Orthorhombic Ti3Pt3SnSi2 from first principles

This crystal was built from Ti3Pt3GeSi2 (Imm2; itself made from TiPtSi by substitution) by replacing Ge by Sn.

How was it computed?
Structure relaxed by r2SCAN in our DFT code. Also run on that structure: the hybrid HSE06 (VASP).

Computing times, on virtual CPUs of a shared AMD EPYC server
Method | k-points | One run
r2SCAN (our DFT code) | 7×7×7 | 1.7 min on 1 CPU
LAK (VASP) | 7×7×7 | not given
HSE06 (VASP) | 4×4×4 | not given
One run is the wall time to compute the 9-atom cell from scratch, at fixed geometry with those k-points, plus any analysis of its bands, orbitals and charges, which differs between methods.

Spin-orbit coupling is left out of the properties listed below, though the crystal holds Pt. For the thermal conductivity, force constants were fitted to randomly displaced supercells, with k-meshes of their own, for the phonons' Boltzmann equation with three-phonon, four-phonon and isotope scattering. The crystal is perfect, ordered and at its 0 K volume, and conduction and scattering by electrons are left out. With r2SCAN or PBEsol, half of about 90 measured crystals came within a fifth and nine in ten within a factor of 2, not counting the softest and most anharmonic, for which no value is given. A random alloy can conduct several times less than an ordered one, and tens of times less if its masses differ widely. A learned potential lacks long-range dipole forces, and is typically 10 to 25% from DFT.

Where are the atoms?
The crystal is orthorhombic (Imm2). Its primitive cell in extended XYZ format, in Å:
9
Lattice="-4.2195 0 0 0 0 -5.9902 2.1097 -6.3342 -2.9951" pbc="T T T"
Si 0 -2.114 -5.997
Si -2.11 -4.22 -3.002
Ti -2.11 -4.195 -6.023
Ti 0 -2.139 -3.028
Ti -2.11 0 -5.946
Sn -2.11 0 -2.984
Pt -2.11 -2.202 -4.552
Pt 0 0 -1.355
Pt 0 -4.132 -7.547

What is known of its stability?
At 0 K, r2SCAN finds no imaginary vibration at the zone centre.

What does the calculation predict?
Method | Band gap (eV) | Formation energy (eV/atom) | Volume per atom (Å³) | Mean lattice thermal conductivity at 300 K (W/(m K))
r2SCAN | 1.07 | −1.005 | 17.79 | 17.0
HSE06 | 1.61 | n/a | n/a | n/a

In r2SCAN the gap is indirect; the valence edge is mainly Ti d; the conduction edge is mainly Ti d.